Orthorhombic HfMnIr from first principles

HfMnIr was modelled from ZrMnIr (Imma) by replacing Zr by Hf.

The geometry is from PBEsol (VASP, 500 eV cutoff) under symmetry constraints. Single-point runs followed with r2SCAN (VASP) and MVS (VASP). Values from the machine-learned potential PET-OMat-S follow a separate relaxation.

Computing times, on virtual CPUs of a shared Intel Xeon server
Method | k-points | One run
PBEsol (VASP) | 11×11×11 | not given
r2SCAN (VASP) | 11×11×11 | not given
MVS (VASP) | 11×11×11 | not given
PET-OMat-S | n/a | under 1 s on 1 CPU
PBEsol+DMFT (w2dynamics) | 10×10×10 | 6.5 min on 8 CPUs
One run is the wall time to compute the 6-atom cell from scratch, at fixed geometry with those k-points, plus any analysis of its bands, orbitals and charges, which differs between methods. DMFT's k-points and times are for primitive cells, which can have fewer atoms, and one run covers its bands and all the iterations of its loop.

The formation energy's elemental references include antiferromagnetic fcc Mn. MVS is the meta-GGA “made very simple”, a forerunner of SCAN. The density of states is a broadened average over interpolated bands, and can be 20% or more from the value at the Fermi level itself. Bulk HfMnIr was computed with one antiparallel order, which can lower its symmetry. At its relaxed geometry under PBEsol, the parallel order ends about 75 meV per magnetic atom higher, and no other order was tried.

{"space_group": "Imma (No. 74)", "abc_angstrom": [4.82, 5.291, 7.15], "angles": [90, 90, 90], "sites": [["Mn", "4d", 0.25, 0.25, 0.75], ["Hf", "4e", 0, 0.25, 0.3796], ["Ir", "4a", 0, 0, 0]]}

Property | Method and value
Formation energy (eV/atom) | PBEsol gives −0.645, PET-OMat-S gives −0.642
Volume per atom (Å³) | PBEsol gives 15.19, PET-OMat-S gives 15.77
Bulk modulus (GPa) | PET-OMat-S gives 184
Density of states at E_F (states/eV per atom) | PBEsol gives 0.89, r2SCAN gives 0.76, MVS gives 0.76

It has no band gap in PBEsol, and the states at the Fermi level are mainly Mn d and Hf d. Dynamical mean-field theory (PBEsol+DMFT in w2dynamics; U = 6 eV and J = 0.76 eV on Mn d) describes the paramagnet at 600 K. Such results depend on U and J. The paramagnet is a bad metal, in which d electrons of Mn scatter too strongly to form quasiparticles, so it has no mass enhancement. It has unscreened d moments of up to 1.8 μB.

At 0 K, PET-OMat-S finds no imaginary vibration in a supercell of 48 atoms.